Relaxed structures: Hf2TiVN4

Biaxial strain was applied to Hf2TiVN4 in the (001) plane. Positive strain is tensile. Indices refer to the conventional cell of the ordered crystal (Cmmm). On the tetragonal axes of the simpler crystal in which Ti and V aren't told apart, (001) is of the type {100}. The atoms and the rest of the lattice relaxed, so that the only stress is the imposed one.

Hf2TiVN4 (Cmmm), spin-polarized, relaxed in SCAN (VASP) (doubtful):
{"group": "Cmmm", "cell": {"a": 6.192, "b": 8.737, "c": 3.13}, "sites": [["Hf", "4f", 0.25, 0.25, 0.5], ["N", "4h", 0.2446, 0.5, 0.5], ["N", "4i", 0, 0.2518, 0], ["Ti", "2b", 0, 0.5, 0], ["V", "2a", 0, 0, 0]]}

Hf2TiVN4 (Cmmm), -1% biaxial strain in the (001) plane, spin-polarized, relaxed in PBEsol (VASP):
{"group": "Cmmm", "cell": {"a": 6.09, "b": 8.608, "c": 3.107}, "sites": [["Hf", "4f", 0.25, 0.25, 0.5], ["N", "4h", 0.2495, 0.5, 0.5], ["N", "4i", 0, 0.251, 0], ["Ti", "2b", 0, 0.5, 0], ["V", "2a", 0, 0, 0]]}

Hf2TiVN4 (Cmmm), -1% biaxial strain in the (001) plane, spin-polarized, relaxed in SCAN (VASP) (doubtful):
{"group": "Cmmm", "cell": {"a": 6.13, "b": 8.649, "c": 3.149}, "sites": [["Hf", "4f", 0.25, 0.25, 0.5], ["N", "4h", 0.2451, 0.5, 0.5], ["N", "4i", 0, 0.2518, 0], ["Ti", "2b", 0, 0.5, 0], ["V", "2a", 0, 0, 0]]}

Hf2TiVN4 (Cmmm), +1% biaxial strain in the (001) plane, spin-polarized, relaxed in PBEsol (VASP):
{"group": "Cmmm", "cell": {"a": 6.213, "b": 8.782, "c": 3.065}, "sites": [["Hf", "4f", 0.25, 0.25, 0.5], ["N", "4h", 0.2494, 0.5, 0.5], ["N", "4i", 0, 0.2512, 0], ["Ti", "2b", 0, 0.5, 0], ["V", "2a", 0, 0, 0]]}

Hf2TiVN4 (Cmmm), +1% biaxial strain in the (001) plane, spin-polarized, relaxed in SCAN (VASP) (doubtful):
{"group": "Cmmm", "cell": {"a": 6.254, "b": 8.824, "c": 3.112}, "sites": [["Hf", "4f", 0.25, 0.25, 0.5], ["N", "4h", 0.244, 0.5, 0.5], ["N", "4i", 0, 0.2518, 0], ["Ti", "2b", 0, 0.5, 0], ["V", "2a", 0, 0, 0]]}

Hf2TiVN4 (Cmmm), +2% biaxial strain in the (001) plane, spin-polarized, relaxed in PBEsol (VASP):
{"group": "Cmmm", "cell": {"a": 6.275, "b": 8.869, "c": 3.046}, "sites": [["Hf", "4f", 0.25, 0.25, 0.5], ["N", "4h", 0.2493, 0.5, 0.5], ["N", "4i", 0, 0.2513, 0], ["Ti", "2b", 0, 0.5, 0], ["V", "2a", 0, 0, 0]]}

Hf2TiVN4 (Cmmm), +2% biaxial strain in the (001) plane, spin-polarized, relaxed in SCAN (VASP) (doubtful):
{"group": "Cmmm", "cell": {"a": 6.316, "b": 8.912, "c": 3.094}, "sites": [["Hf", "4f", 0.25, 0.25, 0.5], ["N", "4h", 0.2437, 0.5, 0.5], ["N", "4i", 0, 0.2518, 0], ["Ti", "2b", 0, 0.5, 0], ["V", "2a", 0, 0, 0]]}

Hf2TiVN4 (Cmmm), +2% biaxial strain in the (001) plane, other dimensions held, spin-polarized, relaxed in PBEsol (VASP):
{"group": "Cmmm", "cell": {"a": 6.275, "b": 8.869, "c": 3.085}, "sites": [["Hf", "4f", 0.25, 0.25, 0.5], ["N", "4h", 0.249, 0.5, 0.5], ["N", "4i", 0, 0.2512, 0], ["Ti", "2b", 0, 0.5, 0], ["V", "2a", 0, 0, 0]]}

Hf2TiVN4 (Cmmm), +2% biaxial strain in the (001) plane, other dimensions held, spin-polarized, relaxed in SCAN (VASP) (doubtful):
{"group": "Cmmm", "cell": {"a": 6.316, "b": 8.912, "c": 3.13}, "sites": [["Hf", "4f", 0.25, 0.25, 0.5], ["N", "4h", 0.2435, 0.5, 0.5], ["N", "4i", 0, 0.2518, 0], ["Ti", "2b", 0, 0.5, 0], ["V", "2a", 0, 0, 0]]}
